Monoclinic Sr2Ge4Sb3As from first principles

Sr2Ge4Sb3As was derived from SrSn2Sb2 (R-3m) by replacing 25% of the Sb by As in an ordered pattern, then replacing Sn by Ge.

How was it computed?
Our DFT code relaxed the cell in PBEsol, with our DFT code's soft PAW datasets, plane waves to 420 eV, Gaussian smearing of 0.02 eV. A copy was also relaxed with the hybrid HSE06 (our DFT code), the machine-learned potential PET-OMAD-S and r2SCAN (our DFT code).

Computing times, on virtual CPUs of a shared AMD EPYC server
Method | k-points | One run
PBEsol (our DFT code) | 6×3×6 | 78 s on 1 CPU
r2SCAN (our DFT code) | 6×3×6 | 68 s on 1 CPU
N12-SX (VASP) | 3×2×3 | not given
HSE06 (our DFT code) | 4×2×4 | 83 s on 2 CPUs
PET-OMAD-S | n/a | under 1 s on 1 CPU
One run is the wall time to compute the 10-atom cell from scratch, at fixed geometry with those k-points, plus any analysis of its bands, orbitals and charges, which differs between methods. Semilocal runs correct the energies, forces and stresses of HSE06 (our DFT code) for a coarse k-mesh, and a single run's time leaves them out.

Spin-orbit coupling is left out of the properties listed below, though the crystal holds Sb. The HSE06 k-mesh is coarse, which can put its gap about 0.1 eV off.

Where are the atoms?
data_Sr2Ge4Sb3As
_symmetry_space_group_name_H-M 'Cm'
_symmetry_Int_Tables_number 8
_cell_length_a 17.552
_cell_length_b 4.19
_cell_length_c 7.255
_cell_angle_alpha 90
_cell_angle_beta 97.94
_cell_angle_gamma 90
loop_
_atom_site_label
_atom_site_fract_x
_atom_site_fract_y
_atom_site_fract_z
Sr1 0.0079 0 0.0073
Sr2 0.5037 0 0.4961
Ge1 0.2996 0 0.098
Ge2 0.7982 0 0.6001
Ge3 0.1937 0 0.3781
Ge4 0.6958 0 0.921
As1 0.6228 0 0.2085
Sb1 0.1278 0 0.707
Sb2 0.875 0 0.2924
Sb3 0.3754 0 0.7915

What does the calculation predict?
Property | PBEsol | HSE06 | PET-OMAD-S | r2SCAN
Band gap (eV) | 0.11 | 0.33 | n/a | 0.19
Formation energy (eV/atom) | −0.332 | −0.329 | −0.336 | −0.348
Volume per atom (Å³) | 26.42 | 27.29 | 26.43 | 27.53
Bulk modulus (GPa) | 48 | n/a | 45 | 42
Harmonic-mean electron mass (m_e) | n/a | 0.154 | n/a | n/a
Harmonic-mean hole mass (m_e) | n/a | 0.56 | n/a | n/a
Shear modulus (GPa) | 31 | n/a | 28 | 29

What is known of its stability?
At 0 K, PBEsol finds no imaginary vibration at the zone centre.